Tetragonal Nb2WPt from first principles

This crystal was derived from Nb2WRu (P4/mmm; itself made from NbRu by substitution) by replacing Ru by Pt.

Method
The geometry is from PBEsol (420 eV cutoff) under symmetry constraints. Values from the machine-learned potential PET-OMAD-S follow a separate relaxation.

Computing times, on virtual CPUs of a shared Intel Xeon (Granite Rapids) server
Method | k-points | One run
PBEsol | 12×12×6 | 28 s on 1 CPU
r2SCAN | 12×12×6 | 63 s on 1 CPU
PET-OMAD-S | n/a | 1 s on 1 CPU
One run is the wall time to compute the 4-atom cell from scratch, at fixed geometry with those k-points, plus any analysis of its bands, orbitals and charges, which differs between methods.

A machine-learned potential finds that this structure, once disturbed, distorts and gains at least 9 meV per atom. The plasma energy is the unscreened one, from the bands' slopes on the Fermi surface, which was sampled on a fine grid of its own, and not on the k-mesh. It is not the plasmon's energy, which is shifted by transitions between bands. Among metals that have been measured, Drude fits to optical data mostly come within 10% of such values for simple and noble metals. They are up to about 40% lower for transition metals and their compounds, and lower still for strongly correlated ones. The mean over directions is a root mean square. Spin-orbit coupling can matter with Pt and W: in tests on metals with 5d elements, it lowered the plasma energy by 5% typically and 17% at most. The product ρλ of resistivity and mean free path follows from the Fermi surface alone, which was sampled on a fine grid of its own, and not on the k-mesh. It assumes one mean free path λ for all electrons, and gives neither ρ nor λ by itself. The smaller it is, the less resistivity a thin film's or wire's surfaces add. As a guide to real films it is rough: among metals that have been measured, fits to resistivity against thickness match it for some, and are larger for most, at times tenfold. The mean over directions is a harmonic one. Spin-orbit coupling can matter with Pt and W: in tests on W and Pt, it raised ρλ by 10 to 25%.

Structure
The crystal is tetragonal (P4/mmm). Its primitive cell in extended XYZ format, in Å:
4
Lattice="3.26 0 0 0 3.26 0 0 0 6.1977" pbc="T T T"
Nb 0 0 4.601
Nb 0 0 1.597
Pt 1.63 1.63 0
W 1.63 1.63 3.099

Stability
At 0 K, PBEsol finds no imaginary vibration at the zone centre, though PET-OMAD-S finds it unstable, with imaginary vibration in a supercell of 16 atoms (down to 41i cm⁻¹).

Properties
Property | PBEsol | PET-OMAD-S
Formation energy (eV/atom) | −0.257 | −0.295
Volume per atom (Å³) | 16.47 | 16.48
Drude plasma energy (mean over directions), in eV | 5.33 | n/a
Resistivity times mean free path, ρλ (mean over directions), in 10⁻¹⁶ Ω m² | 7.86 | n/a

It has no band gap in PBEsol.